Relaxed structures: In3Ga2P4As

A uniaxial stress strained In3Ga2P4As along [0001]. Positive strain is tensile. Indices refer to the conventional cell of the ordered crystal (R3m). The atoms and the rest of the lattice relaxed, so that the only stress is the imposed one.

In3Ga2P4As (R3m), -1.5% uniaxial strain along [0001], relaxed in PBE (VASP):
{"group": "R3m", "cell": {"a": 4.135, "c": 49.773}, "sites": [["As", "3a", 0, 0, 0.0516], ["Ga", "3a", 0, 0, 0.4007], ["Ga", "3a", 0, 0, 0.6], ["In", "3a", 0, 0, 0.2013], ["In", "3a", 0, 0, 0.7991], ["In", "3a", 0, 0, 0.9984], ["P", "3a", 0, 0, 0.2528], ["P", "3a", 0, 0, 0.4482], ["P", "3a", 0, 0, 0.6475], ["P", "3a", 0, 0, 0.8503]]}

In3Ga2P4As (R3m), -0.75% uniaxial strain along [0001], relaxed in PBE (VASP):
{"group": "R3m", "cell": {"a": 4.128, "c": 50.152}, "sites": [["As", "3a", 0, 0, 0.9484], ["Ga", "3a", 0, 0, 0.3999], ["Ga", "3a", 0, 0, 0.5992], ["In", "3a", 0, 0, 0.0015], ["In", "3a", 0, 0, 0.2008], ["In", "3a", 0, 0, 0.7986], ["P", "3a", 0, 0, 0.1498], ["P", "3a", 0, 0, 0.3526], ["P", "3a", 0, 0, 0.5519], ["P", "3a", 0, 0, 0.7473]]}

In3Ga2P4As (R3m), +0.75% uniaxial strain along [0001], relaxed in PBE (VASP):
{"group": "R3m", "cell": {"a": 4.116, "c": 50.91}, "sites": [["As", "3a", 0, 0, 0.0514], ["Ga", "3a", 0, 0, 0.4009], ["Ga", "3a", 0, 0, 0.6003], ["In", "3a", 0, 0, 0.2016], ["In", "3a", 0, 0, 0.7994], ["In", "3a", 0, 0, 0.9987], ["P", "3a", 0, 0, 0.2525], ["P", "3a", 0, 0, 0.4479], ["P", "3a", 0, 0, 0.6472], ["P", "3a", 0, 0, 0.85]]}

In3Ga2P4As (R3m), +1.5% uniaxial strain along [0001], relaxed in PBE (VASP):
{"group": "R3m", "cell": {"a": 4.11, "c": 51.289}, "sites": [["As", "3a", 0, 0, 0.9487], ["Ga", "3a", 0, 0, 0.3997], ["Ga", "3a", 0, 0, 0.599], ["In", "3a", 0, 0, 0.0012], ["In", "3a", 0, 0, 0.2005], ["In", "3a", 0, 0, 0.7983], ["P", "3a", 0, 0, 0.1501], ["P", "3a", 0, 0, 0.3528], ["P", "3a", 0, 0, 0.5522], ["P", "3a", 0, 0, 0.7475]]}

In3Ga2P4As (R3m), +1.5% uniaxial strain along [0001], other dimensions held, relaxed in PBE (VASP):
{"group": "R3m", "cell": {"a": 4.122, "c": 51.289}, "sites": [["As", "3a", 0, 0, 0.9487], ["Ga", "3a", 0, 0, 0.3997], ["Ga", "3a", 0, 0, 0.599], ["In", "3a", 0, 0, 0.0013], ["In", "3a", 0, 0, 0.2006], ["In", "3a", 0, 0, 0.7983], ["P", "3a", 0, 0, 0.15], ["P", "3a", 0, 0, 0.3528], ["P", "3a", 0, 0, 0.5522], ["P", "3a", 0, 0, 0.7475]]}
